Computed properties of Sn5ZnSe6 (R3)

This crystal was built from Mg5ZnO6 (R3; itself made from MgO by substitution) by replacing O by Se, then replacing Mg by Sn.

Our DFT code relaxed the cell in PBE, with our DFT code's soft PAW datasets, plane waves to 420 eV, Gaussian smearing of 0.02 eV. That geometry also served for the hybrid HSE06@PBE (GPAW). A copy was also relaxed with the machine-learned potential PET-MAD-S 1.6.

Computing times, on virtual CPUs of a shared Intel Xeon (Granite Rapids) server
Method | k-points | One run
PBE (our DFT code) | 4×4×4 | not given
GLLB-SC (GPAW) | 4×4×4 | 2.6 min on 2 CPUs
HSE06@PBE (GPAW) | 2×2×2 | 2.7 min on 2 CPUs
PET-MAD-S 1.6 | n/a | under 1 s on 1 CPU
One run is the wall time to compute the 12-atom cell from scratch, at fixed geometry with those k-points, plus any analysis of its bands, orbitals and charges, which differs between methods.

The cell's proportions changed by 30% as it relaxed. A machine-learned potential finds that this structure, once disturbed, distorts and gains at least 76 meV per atom. The HSE06@PBE k-mesh misses a band edge, which was reached by a step of 0.38 eV along the PBE bands.

Band gap (eV): PBE gives 0.19, HSE06@PBE gives 0.56
Formation energy (eV/atom): PBE gives −0.346, PET-MAD-S 1.6 gives −0.319
Volume per atom (Å³): PBE gives 33.02, PET-MAD-S 1.6 gives 32.02
Highest TO phonon at Γ (cm⁻¹): PBE gives 157, PET-MAD-S 1.6 gives 164

At 0 K, PBE finds it unstable, with imaginary vibration at the zone centre (down to 34i cm⁻¹).

Trigonal, R3 (No. 146, hexagonal axes), with a = 8.607 Å, c = 18.528 Å
Se 9b (0.2893, 0.2907, 0.1448), 3a (0, 0, 0.3142), 3a (0, 0, 0.9674), 3a (0, 0, 0.6422)
Sn 9b (0.3378, 0.3310, 0.3221), 3a (0, 0, 0.8185), 3a (0, 0, 0.4906)
Zn 3a (0, 0, 0.1758)

Zn has 4 Se at 2.56 Å; Sn has 5 Se at 2.76 to 3.31 Å.